Relaxed structures: Ag2GeS3

In Ag2GeS3, one Ge atom in 6 was replaced by Be, Rh or Re. All runs used one cell of 36 atoms, in which the atoms and the lattice relaxed.

Be substituting for Ge in Ag2GeS3 (Cm), 1 in 6, spin-polarized, relaxed in r2SCAN:
36
Lattice="-5.8079 -3.4886 6.4385 5.8079 -3.4886 6.4385 0 7.0029 6.4523" pbc="T T T"
Ge 0 2.353 3.026
Ag -1.923 -1.103 3.233
Ag 1.923 -1.103 3.233
S 0 2.51 5.377
S -1.839 -1.356 5.717
S 1.839 -1.356 5.717
Ge 0 -2.387 6.34
Ge 0 4.614 6.261
Ag -4.117 -2.418 6.427
Ag 4.117 -2.418 6.427
Ag -1.83 1.022 6.485
Ag 1.83 1.022 6.485
S 0 -2.585 8.586
S 0 4.512 8.603
S -3.96 -2.172 8.939
S 3.96 -2.172 8.939
S -1.855 1.4 8.963
S 1.855 1.4 8.963
Be 0 -4.537 9.452
Ge 0 2.412 9.513
Ag -1.718 -1.027 9.608
Ag 1.718 -1.027 9.608
Ag -4.088 2.591 9.69
Ag 4.088 2.591 9.69
S 0 -4.427 11.695
S 0 2.524 11.838
S -1.822 -1.329 12.119
S 1.822 -1.329 12.119
S -3.958 2.154 12.167
S 3.958 2.154 12.167
Ge 0 -2.426 12.658
Ag -1.795 0.99 13.031
Ag 1.795 0.99 13.031
S 0 -2.516 15.021
S -1.703 1.446 15.421
S 1.703 1.446 15.421

Be substituting for Ge in Ag2GeS3 (Cm), 1 in 6, spin-polarized, relaxed in PBEsol:
36
Lattice="-5.7346 -3.4278 6.4197 5.7346 -3.4278 6.4197 0 6.8575 6.4207" pbc="T T T"
Ge 0 2.271 3.001
Ag -1.892 -1.154 3.248
Ag 1.892 -1.154 3.248
S 0 2.431 5.357
S -1.849 -1.298 5.693
S 1.849 -1.298 5.693
Ge 0 4.549 6.223
Ge 0 -2.33 6.331
Ag -4.067 -2.319 6.447
Ag 4.067 -2.319 6.447
Ag -1.803 1.049 6.452
Ag 1.803 1.049 6.452
S 0 -2.536 8.588
S 0 4.442 8.574
S -3.875 -2.206 8.901
S 3.875 -2.206 8.901
S -1.856 1.298 8.899
S 1.856 1.298 8.899
Be 0 -4.483 9.431
Ge 0 2.327 9.469
Ag -1.718 -1.067 9.613
Ag 1.718 -1.067 9.613
Ag -4.005 2.456 9.644
Ag 4.005 2.456 9.644
S 0 -4.376 11.643
S 0 2.425 11.805
S -1.831 -1.254 12.074
S 1.831 -1.254 12.074
S -3.885 2.167 12.091
S 3.885 2.167 12.091
Ge 0 -2.361 12.61
Ag -1.806 1.045 12.97
Ag 1.806 1.045 12.97
S 0 -2.459 14.975
S -1.691 1.347 15.353
S 1.691 1.347 15.353

Rh substituting for Ge in Ag2GeS3 (Cm), 1 in 6, relaxed in r2SCAN:
36
Lattice="-5.9086 -3.4943 6.5317 5.9086 -3.4943 6.5317 0 6.89 6.4801" pbc="T T T"
Ge 0 2.375 3.102
Ag -1.948 -1.119 3.192
Ag 1.948 -1.119 3.192
S 0 2.459 5.447
S -1.853 -1.392 5.699
S 1.853 -1.392 5.699
Ge 0 -2.393 6.291
Ge 0 4.566 6.294
Ag -1.852 0.994 6.497
Ag 1.852 0.994 6.497
Ag -3.993 -2.392 6.687
Ag 3.993 -2.392 6.687
S 0 -2.595 8.58
S 0 4.423 8.652
S -1.845 1.275 9.008
S 1.845 1.275 9.008
S -4.034 -2.131 9.163
S 4.034 -2.131 9.163
Ge 0 2.306 9.558
Rh 0 -4.532 9.749
Ag -1.672 -1.119 9.803
Ag 1.672 -1.119 9.803
Ag -3.962 2.498 9.785
Ag 3.962 2.498 9.785
S 0 2.377 11.885
S 0 -4.633 12.109
S -1.817 -1.472 12.304
S 1.817 -1.472 12.304
S -4.062 2.102 12.287
S 4.062 2.102 12.287
Ge 0 -2.532 12.93
Ag -1.894 0.937 12.994
Ag 1.894 0.937 12.994
S 0 -2.499 15.282
S -1.776 1.312 15.463
S 1.776 1.312 15.463

Rh substituting for Ge in Ag2GeS3 (Cm), 1 in 6, relaxed in PBEsol:
36
Lattice="-5.8341 -3.4386 6.4904 5.8341 -3.4386 6.4904 0 6.7721 6.435" pbc="T T T"
Ge 0 2.301 3.072
Ag -1.905 -1.153 3.209
Ag 1.905 -1.153 3.209
S 0 2.382 5.419
S -1.862 -1.328 5.673
S 1.862 -1.328 5.673
Ge 0 4.509 6.243
Ge 0 -2.33 6.302
Ag -1.84 1.024 6.46
Ag 1.84 1.024 6.46
Ag -3.967 -2.306 6.633
Ag 3.967 -2.306 6.633
S 0 -2.55 8.603
S 0 4.374 8.607
S -1.847 1.207 8.929
S 1.847 1.207 8.929
S -3.954 -2.163 9.075
S 3.954 -2.163 9.075
Ge 0 2.245 9.51
Rh 0 -4.529 9.67
Ag -1.694 -1.13 9.742
Ag 1.694 -1.13 9.742
Ag -3.92 2.383 9.708
Ag 3.92 2.383 9.708
S 0 2.305 11.846
S 0 -4.565 11.986
S -1.826 -1.386 12.207
S 1.826 -1.386 12.207
S -3.986 2.117 12.178
S 3.986 2.117 12.178
Ge 0 -2.46 12.828
Ag -1.89 0.98 12.919
Ag 1.89 0.98 12.919
S 0 -2.439 15.189
S -1.795 1.23 15.357
S 1.795 1.23 15.357

Rh substituting for Ge in Ag2GeS3 (Cm), 1 in 6, relaxed in HSE06:
36
Lattice="-5.9527 -3.5154 6.5458 5.9527 -3.5154 6.5458 0 6.9158 6.4858" pbc="T T T"
Ge 0 2.381 3.098
Ag -1.98 -1.12 3.209
Ag 1.98 -1.12 3.209
S 0 2.472 5.442
S -1.854 -1.409 5.72
S 1.854 -1.409 5.72
Ge 0 -2.414 6.27
Ge 0 4.567 6.31
Ag -1.894 1.002 6.497
Ag 1.894 1.002 6.497
Ag -4.009 -2.428 6.691
Ag 4.009 -2.428 6.691
S 0 -2.614 8.552
S 0 4.423 8.659
S -1.848 1.29 9.025
S 1.848 1.29 9.025
S -4.084 -2.148 9.177
S 4.084 -2.148 9.177
Ge 0 2.312 9.558
Rh 0 -4.491 9.787
Ag -1.713 -1.134 9.802
Ag 1.713 -1.134 9.802
Ag -3.998 2.497 9.814
Ag 3.998 2.497 9.814
S 0 2.392 11.884
S 0 -4.67 12.156
S -1.808 -1.495 12.322
S 1.808 -1.495 12.322
S -4.102 2.073 12.327
S 4.102 2.073 12.327
Ge 0 -2.561 12.951
Ag -1.899 0.928 13.03
Ag 1.899 0.928 13.03
S 0 -2.547 15.296
S -1.741 1.332 15.519
S 1.741 1.332 15.519

Re substituting for Ge in Ag2GeS3 (Cm), 1 in 6, spin-polarized, relaxed in r2SCAN:
36
Lattice="-5.8828 -3.5096 6.4601 5.8828 -3.5096 6.4601 0 7.0664 6.4851" pbc="T T T"
Ge 0 2.424 3.091
Ag -1.823 -1.061 3.233
Ag 1.823 -1.061 3.233
S 0 2.581 5.426
S -1.852 -1.358 5.739
S 1.852 -1.358 5.739
Ge 0 -2.378 6.34
Ge 0 4.694 6.294
Ag -1.835 1.049 6.444
Ag 1.835 1.049 6.444
Ag -4.089 -2.407 6.542
Ag 4.089 -2.407 6.542
S 0 4.542 8.634
S 0 -2.602 8.703
S -4.032 -2.121 9.034
S 4.032 -2.121 9.034
S -1.831 1.395 8.957
S 1.831 1.395 8.957
Re 0 -4.706 9.517
Ge 0 2.428 9.525
Ag -1.775 -1.004 9.705
Ag 1.775 -1.004 9.705
Ag -4.021 2.48 9.732
Ag 4.021 2.48 9.732
S 0 -4.5 11.785
S 0 2.582 11.847
S -1.836 -1.337 12.222
S 1.836 -1.337 12.222
S -4.048 2.246 12.242
S 4.048 2.246 12.242
Ge 0 -2.403 12.755
Ag -1.841 1.08 12.867
Ag 1.841 1.08 12.867
S 0 -2.491 15.129
S -1.863 1.358 15.395
S 1.863 1.358 15.395

Re substituting for Ge in Ag2GeS3 (Cm), 1 in 6, spin-polarized, relaxed in PBEsol:
36
Lattice="-5.7946 -3.4419 6.4602 5.7946 -3.4419 6.4602 0 6.9281 6.4842" pbc="T T T"
Ge 0 2.351 3.084
Ag -1.788 -1.096 3.265
Ag 1.788 -1.096 3.265
S 0 2.503 5.424
S -1.859 -1.262 5.724
S 1.859 -1.262 5.724
Ge 0 4.634 6.285
Ge 0 -2.3 6.353
Ag -4.032 -2.297 6.534
Ag 4.032 -2.297 6.534
Ag -1.813 1.104 6.453
Ag 1.813 1.104 6.453
S 0 4.476 8.637
S 0 -2.539 8.752
S -1.83 1.298 8.924
S 1.83 1.298 8.924
S -3.945 -2.148 8.985
S 3.945 -2.148 8.985
Re 0 -4.653 9.49
Ge 0 2.348 9.529
Ag -1.789 -1.046 9.725
Ag 1.789 -1.046 9.725
Ag -3.939 2.355 9.754
Ag 3.939 2.355 9.754
S 0 -4.458 11.733
S 0 2.509 11.862
S -1.838 -1.242 12.202
S 1.838 -1.242 12.202
S -3.946 2.263 12.222
S 3.946 2.263 12.222
Ge 0 -2.339 12.743
Ag -1.811 1.118 12.924
Ag 1.811 1.118 12.924
S 0 -2.412 15.137
S -1.864 1.274 15.402
S 1.864 1.274 15.402

Re substituting for Ge in Ag2GeS3 (Cm), 1 in 6, spin-polarized, relaxed in HSE06:
36
Lattice="-5.9579 -3.5243 6.4528 5.9579 -3.5243 6.4528 0 7.0916 6.4754" pbc="T T T"
Ge 0 2.436 3.078
Ag -1.851 -1.064 3.229
Ag 1.851 -1.064 3.229
S 0 2.593 5.411
S -1.847 -1.371 5.745
S 1.847 -1.371 5.745
Ge 0 -2.391 6.333
Ge 0 4.698 6.287
Ag -1.89 1.064 6.433
Ag 1.89 1.064 6.433
Ag -4.107 -2.42 6.507
Ag 4.107 -2.42 6.507
S 0 4.543 8.622
S 0 -2.605 8.669
S -4.111 -2.124 9.019
S 4.111 -2.124 9.019
S -1.829 1.403 8.962
S 1.829 1.403 8.962
Re 0 -4.713 9.5
Ge 0 2.438 9.519
Ag -1.835 -1.026 9.688
Ag 1.835 -1.026 9.688
Ag -4.049 2.462 9.708
Ag 4.049 2.462 9.708
S 0 -4.493 11.78
S 0 2.599 11.842
S -1.837 -1.345 12.217
S 1.837 -1.345 12.217
S -4.123 2.231 12.232
S 4.123 2.231 12.232
Ge 0 -2.407 12.732
Ag -1.887 1.095 12.852
Ag 1.887 1.095 12.852
S 0 -2.514 15.097
S -1.862 1.372 15.4
S 1.862 1.372 15.4
